Relaxed structures: Ca2RuAgO6

In Ca2RuAgO6, every Ag atom was replaced by Cu or Au. Each began in the structure of Ca2RuAgO6, and the atoms and the lattice relaxed within its symmetry.

Ca2RuCuO6 (R3), held on the lattice of Ca2RuAgO6, spin-polarized, relaxed in PBEsol (VASP):
{"group": "R3", "cell": {"a": 5.592, "c": 13.815}, "sites": [["Ca", "3a", 0, 0, 0.2623], ["Ca", "3a", 0, 0, 0.7662], ["Cu", "3a", 0, 0, 0.0229], ["O", "9b", 0.0186, 0.4186, 0.2167], ["O", "9b", 0.0864, 0.721, 0.0585], ["Ru", "3a", 0, 0, 0.484]]}
